Relaxed structures: HfTi3Si4

In HfTi3Si4, every Ti atom was replaced by Zr, Nb or Ta. Each began in the structure of HfTi3Si4, and the atoms and the lattice relaxed within its symmetry.

HfTi3Si4 (Pmmn), unstable to distortion according to a learned potential, relaxed in PBEsol (VASP):
{"group": "Pmmn", "origin": 2, "cell": {"a": 3.632, "b": 7.485, "c": 8.868}, "sites": [["Hf", "2b", 0.25, 0.75, 0.0992], ["Si", "4e", 0.25, 0.5012, 0.3778], ["Si", "4e", 0.25, 0.5092, 0.8426], ["Ti", "2a", 0.25, 0.25, 0.1601], ["Ti", "2a", 0.25, 0.25, 0.6356], ["Ti", "2b", 0.25, 0.75, 0.6001]]}

HfZr3Si4 (Pmmn), held on the lattice of HfTi3Si4, relaxed in PBEsol (VASP):
{"group": "Pmmn", "origin": 2, "cell": {"a": 3.632, "b": 7.484, "c": 8.868}, "sites": [["Hf", "2b", 0.25, 0.75, 0.1248], ["Si", "4e", 0.25, 0.0006, 0.8763], ["Si", "4e", 0.25, 0.5007, 0.3733], ["Zr", "2a", 0.25, 0.25, 0.1243], ["Zr", "2a", 0.25, 0.25, 0.6251], ["Zr", "2b", 0.25, 0.75, 0.6255]]}
